Relaxed structures: MoC

In MoC, one Mo atom in 18 was replaced by Na or Ru. All runs used one cell of 36 atoms, in which the atoms and the lattice relaxed.

Na substituting for Mo in MoC (P-6m2), 1 in 18, relaxed in r2SCAN:
{"group": "R3m", "cell": {"a": 8.785, "c": 16.863}, "sites": [["C", "9b", 0.2135, 0.4271, 0.7538], ["C", "9b", 0.2141, 0.4281, 0.579], ["C", "9b", 0.2208, 0.1104, 0.4158], ["C", "9b", 0.2216, 0.4431, 0.4169], ["C", "9b", 0.2218, 0.1109, 0.2499], ["C", "9b", 0.2219, 0.4438, 0.2514], ["Mo", "3a", 0, 0, 0.1625], ["Mo", "3a", 0, 0, 0.3321], ["Mo", "3a", 0, 0, 0.5002], ["Mo", "3a", 0, 0, 0.6676], ["Mo", "3a", 0, 0, 0.8365], ["Mo", "18c", 0.0002, 0.3309, 0.6668], ["Mo", "18c", 0.0008, 0.3352, 0.1667], ["Na", "3a", 0, 0, 0.9998]]}

Na substituting for Mo in MoC (P-6m2), 1 in 18, relaxed in PBEsol:
{"group": "R3m", "cell": {"a": 8.723, "c": 16.796}, "sites": [["C", "9b", 0.2134, 0.4267, 0.7536], ["C", "9b", 0.2139, 0.4279, 0.5792], ["C", "9b", 0.2206, 0.1103, 0.4158], ["C", "9b", 0.2215, 0.1108, 0.2497], ["C", "9b", 0.2218, 0.4436, 0.4171], ["C", "9b", 0.2221, 0.4441, 0.2512], ["Mo", "3a", 0, 0, 0.1627], ["Mo", "3a", 0, 0, 0.3322], ["Mo", "3a", 0, 0, 0.5002], ["Mo", "3a", 0, 0, 0.6676], ["Mo", "3a", 0, 0, 0.8363], ["Mo", "18c", 0.0002, 0.3312, 0.6668], ["Mo", "18c", 0.0009, 0.3324, 0.5001], ["Na", "3a", 0, 0, 0.9999]]}

Na substituting for Mo in MoC (P-6m2), 1 in 18, relaxed in HSE06:
{"group": "R3m", "cell": {"a": 8.719, "c": 16.761}, "sites": [["C", "9b", 0.2131, 0.4263, 0.7537], ["C", "9b", 0.2137, 0.4274, 0.5789], ["C", "9b", 0.2204, 0.1102, 0.4158], ["C", "9b", 0.2213, 0.4426, 0.4169], ["C", "9b", 0.2213, 0.1107, 0.2497], ["C", "9b", 0.2217, 0.4434, 0.2516], ["Mo", "3a", 0, 0, 0.1621], ["Mo", "3a", 0, 0, 0.3321], ["Mo", "3a", 0, 0, 0.5003], ["Mo", "3a", 0, 0, 0.6677], ["Mo", "3a", 0, 0, 0.8365], ["Mo", "18c", 0.0004, 0.331, 0.6668], ["Mo", "18c", 0.0009, 0.3352, 0.1668], ["Na", "3a", 0, 0, 0.9997]]}

Ru substituting for Mo in MoC (P-6m2), 1 in 18, relaxed in r2SCAN:
{"group": "R3m", "cell": {"a": 8.722, "c": 16.879}, "sites": [["C", "9b", 0.2212, 0.1106, 0.2497], ["C", "9b", 0.2217, 0.4433, 0.2503], ["C", "9b", 0.2219, 0.1109, 0.4166], ["C", "9b", 0.2219, 0.4438, 0.7489], ["C", "9b", 0.222, 0.444, 0.5844], ["C", "9b", 0.222, 0.444, 0.4168], ["Mo", "3a", 0, 0, 0.1663], ["Mo", "3a", 0, 0, 0.3333], ["Mo", "3a", 0, 0, 0.5002], ["Mo", "3a", 0, 0, 0.6667], ["Mo", "3a", 0, 0, 0.8335], ["Mo", "18c", 0, 0.3327, 0.1667], ["Mo", "18c", 0.0009, 0.3337, 0.6666], ["Ru", "3a", 0, 0, 0]]}

Ru substituting for Mo in MoC (P-6m2), 1 in 18, relaxed in PBEsol:
{"group": "R3m", "cell": {"a": 8.663, "c": 16.808}, "sites": [["C", "9b", 0.2212, 0.1106, 0.2498], ["C", "9b", 0.2217, 0.4434, 0.2503], ["C", "9b", 0.2218, 0.1109, 0.4166], ["C", "9b", 0.222, 0.444, 0.749], ["C", "9b", 0.222, 0.4441, 0.4168], ["C", "9b", 0.2221, 0.4442, 0.5843], ["Mo", "3a", 0, 0, 0.1664], ["Mo", "3a", 0, 0, 0.3333], ["Mo", "3a", 0, 0, 0.5002], ["Mo", "3a", 0, 0, 0.6667], ["Mo", "3a", 0, 0, 0.8334], ["Mo", "18c", 0.0006, 0.3339, 0.8333], ["Mo", "18c", 0.0009, 0.3338, 0.6666], ["Ru", "3a", 0, 0, 0]]}

Ru substituting for Mo in MoC (P-6m2), 1 in 18, relaxed in HSE06:
{"group": "R3m", "cell": {"a": 8.654, "c": 16.777}, "sites": [["C", "9b", 0.221, 0.1105, 0.2497], ["C", "9b", 0.2216, 0.4432, 0.2503], ["C", "9b", 0.2218, 0.1109, 0.4166], ["C", "9b", 0.222, 0.444, 0.4168], ["C", "9b", 0.222, 0.444, 0.7488], ["C", "9b", 0.2221, 0.4442, 0.5845], ["Mo", "3a", 0, 0, 0.1663], ["Mo", "3a", 0, 0, 0.3334], ["Mo", "3a", 0, 0, 0.5002], ["Mo", "3a", 0, 0, 0.6667], ["Mo", "3a", 0, 0, 0.8334], ["Mo", "18c", 0.0007, 0.334, 0.8333], ["Mo", "18c", 0.001, 0.3338, 0.6666], ["Ru", "3a", 0, 0, 0]]}
